Relaxed structures: Al6Sb4AsP

In Al6Sb4AsP, one Sb atom in 8 (site 1 of 2) was replaced by Si, Ge or Sn. All runs used one cell of 24 atoms, in which the atoms and the lattice relaxed.

Al6Sb4AsP (P2), relaxed in PBE (VASP):
{"group": "P2", "cell": {"a": 6.029, "b": 6.032, "c": 9.512, "beta": 108.48}, "sites": [["Al", "1a", 0, 0.4966, 0], ["Al", "1c", 0.5, 0.0033, 0], ["Al", "2e", 0.1715, 0.9933, 0.3543], ["Al", "2e", 0.3173, 0.5067, 0.6457], ["As", "1d", 0.5, 0.25, 0.5], ["P", "1b", 0, 0.75, 0.5], ["Sb", "2e", 0.1609, 0.25, 0.8215], ["Sb", "2e", 0.3378, 0.75, 0.1758]]}

Si substituting for Sb (site 1 of 2) in Al6Sb4AsP (P2), 1 in 8, relaxed in PBE (VASP):
24
Lattice="-0.0001 -8.4536 -0.0033 -8.3897 -0.0001 -0.0012 2.0962 2.11 -9.0467" pbc="T T T"
Al -4.183 -4.409 -8.919
Al -4.216 0.176 -8.917
Sb -4.195 -2.118 -7.513
Si -4.194 -6.342 -7.423
Sb -0.001 -6.342 -7.442
Sb -0.002 -2.118 -7.447
Al -2.237 -6.392 -5.933
Al -6.154 -6.289 -5.941
Al -6.264 -2.167 -5.835
Al -2.127 -2.069 -5.826
P -6.281 -4.245 -4.554
As -6.286 0.016 -4.558
P -2.11 0.014 -4.553
As -2.105 -4.247 -4.531
Al -4.26 -4.219 -3.198
Al 0.068 -4.244 -3.214
Al -4.145 -0.009 -3.216
Al -0.056 0.016 -3.232
Sb -4.236 -6.35 -1.597
Sb 0.038 -6.351 -1.577
Sb -4.234 -2.105 -1.567
Sb 0.041 -2.104 -1.615
Al -2.112 -6.345 -0.006
Al -2.077 -2.109 -0.004

Ge substituting for Sb (site 1 of 2) in Al6Sb4AsP (P2), 1 in 8, relaxed in PBE (VASP):
24
Lattice="0.0008 -8.4591 -0.0001 -8.3785 0.0008 -0.0011 2.0931 2.1145 -9.0872" pbc="T T T"
Al 0.02 -0.006 -9.085
Al -4.179 -4.38 -8.985
Al -4.209 0.151 -8.981
Ge -4.188 -6.342 -7.472
Sb 0.001 -6.342 -7.487
Sb -4.19 -2.116 -7.534
Sb -0.001 -2.116 -7.472
Al -2.218 -6.395 -5.927
Al -6.16 -6.29 -5.933
Al -6.259 -2.165 -5.863
Al -2.121 -2.066 -5.858
P -6.274 -4.24 -4.567
As -2.101 -4.242 -4.552
As -6.279 0.013 -4.568
P -2.105 0.011 -4.566
Al -4.25 -4.221 -3.212
Al 0.063 -4.244 -3.226
Al -4.138 -0.007 -3.224
Al -0.056 0.014 -3.237
Sb 0.029 -6.35 -1.587
Sb -4.222 -6.349 -1.607
Sb -4.219 -2.109 -1.579
Sb 0.034 -2.111 -1.624
Al -2.109 -6.338 -0.001

Sn substituting for Sb (site 1 of 2) in Al6Sb4AsP (P2), 1 in 8, spin-polarized, relaxed in PBE (VASP):
24
Lattice="0.0057 -8.4618 0.0006 -8.4694 0.0057 0.0011 2.117 2.1147 -9.1677" pbc="T T T"
Al -0.016 -4.217 -9.163
Al 0.017 -0.012 -9.15
Sb -4.235 -2.114 -7.565
Sn -4.23 -6.338 -7.532
Sb 0.007 -6.343 -7.548
Sb 0.003 -2.117 -7.53
Al -2.13 -6.411 -5.891
Al -6.326 -6.279 -5.881
Al -6.346 -2.158 -5.919
Al -2.121 -2.063 -5.929
P -6.36 -4.209 -4.565
As -2.105 -4.223 -4.596
As -6.361 -0.002 -4.565
P -2.106 -0.016 -4.573
Al -4.27 -4.22 -3.27
Al 0.041 -4.217 -3.252
Al -4.177 -0.008 -3.249
Al -0.056 -0.012 -3.232
Sb -4.227 -6.334 -1.649
Sb -0.014 -6.334 -1.628
Sb -4.215 -2.125 -1.617
Sb -0.002 -2.124 -1.615
Al -6.346 -6.381 -0.044
Al -6.348 -2.072 -0.03
